Relaxed structures: LiNiO6Cl

In LiNiO6Cl, every Ni atom was replaced by Pd or Pt. Each began in the structure of LiNiO6Cl, and the atoms and the lattice relaxed within its symmetry.

LiPtO6Cl (P312), held on the lattice of LiNiO6Cl, relaxed in PBE (VASP):
{"group": "P312", "cell": {"a": 4.683, "c": 4.724}, "sites": [["Cl", "1b", 0, 0, 0.5], ["Li", "1c", "1/3", "2/3", 0], ["O", "6l", 0.295, 0.0008, 0.7157], ["Pt", "1f", "2/3", "1/3", 0.5]]}
